Relaxed structures: HfNbSe2Te2

Biaxial strain was applied to HfNbSe2Te2 in the (100) plane. Positive strain is tensile. Indices refer to the conventional cell of the ordered crystal (C2/m). The atoms and the rest of the lattice relaxed, so that the only stress is the imposed one.

HfNbSe2Te2 (C2/m), relaxed in r2SCAN+rVV10 (VASP):
{"group": "C2/m", "cell": {"a": 14.631, "b": 3.689, "c": 6.455, "beta": 114.86}, "sites": [["Hf", "2d", 0, 0.5, 0.5], ["Nb", "2a", 0, 0, 0], ["Se", "4i", 0.1174, 0, 0.7832], ["Te", "4i", 0.1391, 0.5, 0.2935]]}

HfNbSe2Te2 (C2/m), -1% biaxial strain in the (100) plane, relaxed in r2SCAN+rVV10 (VASP):
{"group": "C2/m", "cell": {"a": 14.675, "b": 3.652, "c": 6.391, "beta": 114.4}, "sites": [["Hf", "2d", 0, 0.5, 0.5], ["Nb", "2a", 0, 0, 0], ["Se", "4i", 0.1179, 0, 0.7829], ["Te", "4i", 0.1393, 0.5, 0.2933]]}

HfNbSe2Te2 (C2/m), -1% biaxial strain in the (100) plane, relaxed in rev-vdW-DF2 (VASP):
{"group": "C2/m", "cell": {"a": 14.546, "b": 3.623, "c": 6.325, "beta": 114.41}, "sites": [["Hf", "2d", 0, 0.5, 0.5], ["Nb", "2a", 0, 0, 0], ["Se", "4i", 0.1219, 0, 0.7867], ["Te", "4i", 0.1424, 0.5, 0.296]]}

HfNbSe2Te2 (C2/m), -0.5% biaxial strain in the (100) plane, relaxed in r2SCAN+rVV10 (VASP):
{"group": "C2/m", "cell": {"a": 14.651, "b": 3.67, "c": 6.423, "beta": 114.63}, "sites": [["Hf", "2d", 0, 0.5, 0.5], ["Nb", "2a", 0, 0, 0], ["Se", "4i", 0.1177, 0, 0.783], ["Te", "4i", 0.1392, 0.5, 0.2934]]}

HfNbSe2Te2 (C2/m), -0.5% biaxial strain in the (100) plane, relaxed in rev-vdW-DF2 (VASP):
{"group": "C2/m", "cell": {"a": 14.521, "b": 3.642, "c": 6.357, "beta": 114.65}, "sites": [["Hf", "2d", 0, 0.5, 0.5], ["Nb", "2a", 0, 0, 0], ["Se", "4i", 0.1217, 0, 0.7869], ["Te", "4i", 0.1423, 0.5, 0.2961]]}

HfNbSe2Te2 (C2/m), +0.5% biaxial strain in the (100) plane, relaxed in r2SCAN+rVV10 (VASP):
{"group": "C2/m", "cell": {"a": 14.609, "b": 3.707, "c": 6.488, "beta": 115.07}, "sites": [["Hf", "2d", 0, 0.5, 0.5], ["Nb", "2a", 0, 0, 0], ["Se", "4i", 0.1171, 0, 0.7832], ["Te", "4i", 0.139, 0.5, 0.2936]]}

HfNbSe2Te2 (C2/m), +0.5% biaxial strain in the (100) plane, relaxed in rev-vdW-DF2 (VASP):
{"group": "C2/m", "cell": {"a": 14.472, "b": 3.678, "c": 6.421, "beta": 115.1}, "sites": [["Hf", "2d", 0, 0.5, 0.5], ["Nb", "2a", 0, 0, 0], ["Se", "4i", 0.1212, 0, 0.7871], ["Te", "4i", 0.1422, 0.5, 0.2963]]}

HfNbSe2Te2 (C2/m), +1% biaxial strain in the (100) plane, relaxed in r2SCAN+rVV10 (VASP):
{"group": "C2/m", "cell": {"a": 14.588, "b": 3.726, "c": 6.52, "beta": 115.3}, "sites": [["Hf", "2d", 0, 0.5, 0.5], ["Nb", "2a", 0, 0, 0], ["Se", "4i", 0.1168, 0, 0.7833], ["Te", "4i", 0.1389, 0.5, 0.2936]]}

HfNbSe2Te2 (C2/m), +1% biaxial strain in the (100) plane, relaxed in rev-vdW-DF2 (VASP):
{"group": "C2/m", "cell": {"a": 14.448, "b": 3.696, "c": 6.453, "beta": 115.32}, "sites": [["Hf", "2d", 0, 0.5, 0.5], ["Nb", "2a", 0, 0, 0], ["Se", "4i", 0.121, 0, 0.7872], ["Te", "4i", 0.1421, 0.5, 0.2963]]}

HfNbSe2Te2 (C2/m), +1% biaxial strain in the (100) plane, other dimensions held, relaxed in r2SCAN+rVV10 (VASP):
{"group": "C2/m", "cell": {"a": 14.651, "b": 3.726, "c": 6.52, "beta": 115.07}, "sites": [["Hf", "2d", 0, 0.5, 0.5], ["Nb", "2a", 0, 0, 0], ["Se", "4i", 0.1161, 0, 0.7822], ["Te", "4i", 0.1382, 0.5, 0.2925]]}

HfNbSe2Te2 (C2/m), +1% biaxial strain in the (100) plane, other dimensions held, relaxed in rev-vdW-DF2 (VASP):
{"group": "C2/m", "cell": {"a": 14.523, "b": 3.696, "c": 6.453, "beta": 115.1}, "sites": [["Hf", "2d", 0, 0.5, 0.5], ["Nb", "2a", 0, 0, 0], ["Se", "4i", 0.1202, 0, 0.7861], ["Te", "4i", 0.1413, 0.5, 0.2953]]}
